Computed properties of SrAg2CuF8 (I-4)

SrAg2CuF8 was built from BaAg2CuF8 (I-4) by replacing Ba by Sr.

The geometry is from r2SCAN (VASP, 520 eV cutoff) under symmetry constraints. Values from PBEsol (VASP) follow a separate relaxation.

Computing times, on virtual CPUs of a shared Intel Xeon server
Method | k-points | One run
r2SCAN (VASP) | 8×8×8 | not given
PBEsol (VASP) | 8×8×8 | not given
MS1 (VASP) | 8×8×8 | not given
HSE06 (VASP) | 5×5×5 | not given
PBEsol+DMFT (w2dynamics) | 6×6×6 | 8.2 min on 8 CPUs
One run is the wall time to compute the 12-atom cell from scratch, at fixed geometry with those k-points, plus any analysis of its bands, orbitals and charges, which differs between methods. DMFT's k-points and times are for primitive cells, which can have fewer atoms, and one run covers its bands and all the iterations of its loop.

A machine-learned potential finds that this structure, once disturbed, distorts and gains at least 28 meV per atom. r2SCAN tends to overstate a metal's moments. r2SCAN often misses the gap of magnetic compounds like this one. The density of states is a broadened average over interpolated bands, and can be 20% or more from the value at the Fermi level itself. The spins were started parallel, and another order may lie lower.

The crystal is tetragonal, I-4 (No. 82), with a = 5.799 Å, c = 9.396 Å. Its sites are F 8g (0.679, 0.106, 0.002), 8g (0.132, 0.201, 0.271); Cu 2c (0, 1/2, 1/4); Ag 2a (0, 0, 0), 2d (1/2, 0, 1/4); Sr 2b (0, 0, 1/2).

Formation energy (eV/atom): r2SCAN gives −2.097, PBEsol gives −1.832
Spin moment per atom (μB): r2SCAN gives 0.08, PBEsol gives 0.08
Volume per atom (Å³): r2SCAN gives 13.16, PBEsol gives 13.12
Density of states within 0.4 eV of E_F (states/eV per atom): r2SCAN gives 0.31, PBEsol gives 0.33

It has no band gap in r2SCAN, and the states at the Fermi level are mainly Ag d and F p. PBEsol in the program Quantum ESPRESSO has no result, as its relaxation didn't settle in 14 steps. The machine-learned potential SevenNet-l3i5 has no result, as it relaxes the crystal to another structure. Dynamical mean-field theory (PBEsol+DMFT in w2dynamics; U = 9.4 eV and J = 0.98 eV on Cu d; a static U of 12 eV on F p) describes the paramagnet at 600 K. Such results depend on U and J, and some true Mott insulators stay metals. The paramagnet is a metal whose carriers scatter off the localised d electrons of Cu, so no mass enhancement is given. It has unscreened d moments of up to 1.0 μB.